Computed properties of SrCaS6 (P-4)

SrCaS6 was derived from SrS3 (P-421m) by replacing 50% of the Sr by Ca in an ordered pattern.

How was it computed?
Structure relaxed by r2SCAN in our DFT code. Relaxed separately: the hybrid HSE06 (VASP) and PBEsol (our DFT code).

Computing times, on virtual CPUs of a shared Intel Xeon server
Method | k-points | One run
r2SCAN (our DFT code) | 4×4×7 | 70 s on 1 CPU
PBEsol (our DFT code) | 4×4×7 | 42 s on 1 CPU
r2SCAN+D3(BJ) (our DFT code) | 4×4×7 | 32 s on 1 CPU
CAM-B3LYP (VASP) | 3×3×4 | not given
HSE06 (VASP) | 3×3×4 | not given
One run is the wall time to compute the 8-atom cell from scratch, at fixed geometry with those k-points, plus any analysis of its bands, orbitals and charges, which differs between methods. Semilocal runs correct the energies, forces and stresses of CAM-B3LYP (VASP) and HSE06 (VASP) for a coarse k-mesh, and a single run's time leaves them out.

The formation energy's elemental references include the S8 molecule. The HSE06 k-mesh is coarse, which can put its gap about 0.05 eV off.

Where are the atoms?
The crystal is tetragonal (P-4). Its primitive cell in JSON:
{"lattice_angstrom": [[6.6756, 0.0, 0.0], [0.0, 6.6756, 0.0], [0.0, 0.0, 3.8681]], "species": ["S", "S", "S", "S", "S", "S", "Ca", "Sr"], "fractional": [[0.5, 0.0, 0.1803], [0.0, 0.5, 0.8197], [0.3058, 0.1797, 0.4653], [0.1797, 0.6942, 0.5347], [0.6942, 0.8203, 0.4653], [0.8203, 0.3058, 0.5347], [0.0, 0.0, 0.0], [0.5, 0.5, 0.0]]}

What does the calculation predict?
Property | Method and value
Band gap (eV) | r2SCAN gives 1.87, HSE06 gives 2.63, PBEsol gives 1.36
Formation energy (eV/atom) | r2SCAN gives −1.164, HSE06 gives −1.033, PBEsol gives −1.066
Volume per atom (Å³) | r2SCAN gives 21.55, HSE06 gives 21.48, PBEsol gives 20.29
Mean static permittivity | r2SCAN gives 16.4, PBEsol gives 17.0

In r2SCAN the gap is nearly direct; the valence edge is mainly S p; the conduction edge is mainly S p. CAM-B3LYP typically makes a semiconductor's gap 2.5 eV too wide. The hybrid CAM-B3LYP in the program VASP disagrees on the band gap, giving 5.63 eV.

What is known of its stability?
At 0 K, r2SCAN finds no imaginary vibration at the zone centre.